Crystal record: CaSrPBr (R3m)

This crystal was derived from BaSrPBr (R3m) by replacing Ba by Ca.

r2SCAN: meta-GGA DFT (VASP), gave the structure
HSE06: hybrid DFT (VASP), relaxed for itself
PBEsol: plane-wave DFT (GPAW), relaxed for itself
RPA@r2SCAN: random-phase approximation (VASP), at the r2SCAN geometry

Computing times, on virtual CPUs of a shared AMD EPYC server
Method | k-points | One run
r2SCAN (VASP) | 8×8×8 | not given
PBEsol (GPAW) | 8×8×8 | 4.2 min on 2 CPUs
SCAN (GPAW) | 8×8×8 | 16 min on 2 CPUs
DSH (VASP) | 4×4×4 | not given
HSE06 (VASP) | 4×4×4 | not given
RPA@r2SCAN (VASP) | n/a | not given
One run is the wall time to compute the 4-atom cell from scratch, at fixed geometry with those k-points, plus any analysis of its bands, orbitals and charges, which differs between methods. One run of DSH (VASP) leaves out the run for its permittivity. Semilocal runs correct the energies, forces and stresses of HSE06 (VASP) for a coarse k-mesh, and a single run's time leaves them out. The RPA's time for a cell covers about twenty starts of its program, on the primitive cell and several k-meshes, which count as one run.

The formation energy's elemental references include the Br2 molecule and orthorhombic P. The RPA's numerical error is about 5 meV per atom in a crystal with a clear gap and 15 in one without, or at times three times that, so it doesn't resolve smaller differences. The HSE06 k-mesh is coarse, which can put its gap about 0.05 eV off.

Property | r2SCAN | HSE06 | PBEsol | RPA@r2SCAN
Band gap (eV) | 1.89 | 2.40 | 1.43 | n/a
Formation energy (eV/atom) | −1.849 | −1.715 | −1.638 | −1.812
Volume per atom (Å³) | 29.58 | 29.76 | 28.55 | n/a
Bulk modulus (GPa) | 35 | n/a | 35 | n/a
Harmonic-mean electron mass (m_e) | 0.470 | n/a | n/a | n/a
Harmonic-mean hole mass (m_e) | 0.81 | n/a | n/a | n/a

In r2SCAN the gap is indirect; the valence edge is mainly P p; the conduction edge is mainly Ca d and Sr d.

At 0 K, PBEsol finds no imaginary vibration at the zone centre.

The crystal is trigonal (R3m). Its primitive cell in extended XYZ format, in Å:
4
Lattice="4.3508 0 0 -2.1754 -3.7679 0 0 2.5119 -7.2175" pbc="T T T"
P 2.175 -1.256 -1.406
Br 0 0 -5.17
Sr 0 -2.512 -3.015
Ca 0 0 -0.04

Sr has 3 Br at 3.31 and 3 P at 2.98 Å; Ca has 3 Br at 3.27 and 3 P at 2.86 Å.